Relaxed structures: CdZnS2

One point defect at a time was put into CdZnS2: Cd vacancy (site 1 of 2); Zn-on-Cd antisite (site 2 of 2). The perfect cell has 24 atoms. Its lattice was held, and the atoms relaxed.

CdZnS2 (Pmm2), relaxed in r2SCAN (VASP):
{"group": "Pmm2", "cell": {"a": 3.96, "b": 12.098, "c": 5.586}, "sites": [["Cd", "1a", 0, 0, 0.9972], ["Cd", "2h", 0.5, 0.1817, 0.4974], ["S", "1b", 0, 0.5, 0.732], ["S", "1c", 0.5, 0, 0.2759], ["S", "2g", 0, 0.1836, 0.7775], ["S", "2h", 0.5, 0.3501, 0.2288], ["Zn", "1d", 0.5, 0.5, 0.4945], ["Zn", "2g", 0, 0.3478, 0.9965]]}

CdZnS2 (Pmm2), relaxed in PBEsol (VASP):
{"group": "Pmm2", "cell": {"a": 3.933, "b": 11.984, "c": 5.561}, "sites": [["Cd", "1a", 0, 0, 0.9972], ["Cd", "2h", 0.5, 0.1812, 0.4976], ["S", "1b", 0, 0.5, 0.7325], ["S", "1c", 0.5, 0, 0.2743], ["S", "2g", 0, 0.1831, 0.7761], ["S", "2h", 0.5, 0.3496, 0.2292], ["Zn", "1d", 0.5, 0.5, 0.4957], ["Zn", "2g", 0, 0.3473, 0.9972]]}

A neutral Cd vacancy (site 1 of 2) in CdZnS2 (Pmm2), 24-atom cell, spin-polarized, relaxed in r2SCAN (VASP):
{"group": "Amm2", "cell": {"a": 12.098, "b": 7.919, "c": 11.173}, "sites": [["Cd", "2a", 0, 0, 0.4967], ["Cd", "8f", 0.1737, 0.2462, 0.2505], ["S", "2b", 0.5, 0, 0.1333], ["S", "2b", 0.5, 0, 0.6316], ["S", "4c", 0.1792, 0, 0.1084], ["S", "4c", 0.1833, 0, 0.6117], ["S", "4d", 0, 0.2339, 0.8736], ["S", "8f", 0.3483, 0.2491, 0.8835], ["Zn", "4c", 0.3432, 0, 0.0047], ["Zn", "4c", 0.3463, 0, 0.4997], ["Zn", "4e", 0.5, 0.2486, 0.7524]]}

A neutral Cd vacancy (site 1 of 2) in CdZnS2 (Pmm2), 24-atom cell, spin-polarized, relaxed in PBEsol (VASP) (doubtful):
{"group": "Amm2", "cell": {"a": 11.984, "b": 7.865, "c": 11.123}, "sites": [["Cd", "2a", 0, 0, 0.4908], ["Cd", "8f", 0.1716, 0.2443, 0.2501], ["S", "2b", 0.5, 0, 0.133], ["S", "2b", 0.5, 0, 0.632], ["S", "4c", 0.1742, 0, 0.1069], ["S", "4c", 0.1814, 0, 0.6118], ["S", "4d", 0, 0.2261, 0.8758], ["S", "8f", 0.3467, 0.2489, 0.8835], ["Zn", "4c", 0.341, 0, 0.0064], ["Zn", "4c", 0.3454, 0, 0.5001], ["Zn", "4e", 0.5, 0.2493, 0.7532]]}

A neutral Zn-on-Cd antisite (site 2 of 2) in CdZnS2 (Pmm2), 24-atom cell, relaxed in r2SCAN (VASP):
24
Lattice="-3.9596 0 -5.5865 3.9596 0 -5.5865 0 -12.0983 0" pbc="T T T"
Zn 1.98 -2.195 -8.371
S -0.009 -6.03 -7.064
S 0.108 -2.224 -6.949
S -0.002 -9.903 -6.814
Zn -0.005 -7.894 -5.601
Zn -0.004 -4.154 -5.609
Cd -0.011 -0.056 -5.602
S -1.98 -7.862 -4.273
S 1.98 -7.858 -4.302
S 1.98 -4.221 -4.312
S -1.98 -4.08 -4.246
S 1.98 -12.091 -4.056
S -1.98 -0.166 -3.996
Cd -1.98 -9.979 -2.816
Cd 1.98 -9.896 -2.802
Zn -1.98 -5.99 -2.824
Zn 1.98 -6.036 -2.822
Cd 1.98 -2.186 -2.806
S 0.009 -6.03 -1.478
S -0.108 -2.224 -1.363
S 0.002 -9.903 -1.227
Zn 0.005 -7.894 -0.014
Zn 0.004 -4.154 -0.022
Cd 0.011 -0.056 -0.015

A neutral Zn-on-Cd antisite (site 2 of 2) in CdZnS2 (Pmm2), 24-atom cell, relaxed in PBEsol (VASP):
24
Lattice="-3.9326 0 -5.5615 3.9326 0 -5.5615 0 -11.984 0" pbc="T T T"
S -0.008 -5.973 -7.03
S 0.107 -2.196 -6.922
S -0.001 -9.815 -6.79
Zn -0.005 -7.825 -5.573
Zn -0.003 -4.111 -5.58
Cd -0.01 -0.054 -5.576
S -1.966 -7.795 -4.252
S 1.966 -7.788 -4.281
S 1.966 -4.175 -4.289
S -1.966 -4.042 -4.228
S 1.966 -11.976 -4.044
S -1.966 -0.158 -3.988
Cd -1.966 -9.889 -2.802
Cd 1.966 -9.807 -2.787
Zn 1.966 -5.978 -2.803
Zn -1.966 -5.936 -2.806
Zn -1.966 -2.171 -2.78
Cd 1.966 -2.158 -2.787
S 0.008 -5.973 -1.469
S -0.107 -2.196 -1.36
S 0.001 -9.815 -1.229
Zn 0.005 -7.825 -0.011
Zn 0.003 -4.111 -0.019
Cd 0.01 -0.054 -0.014
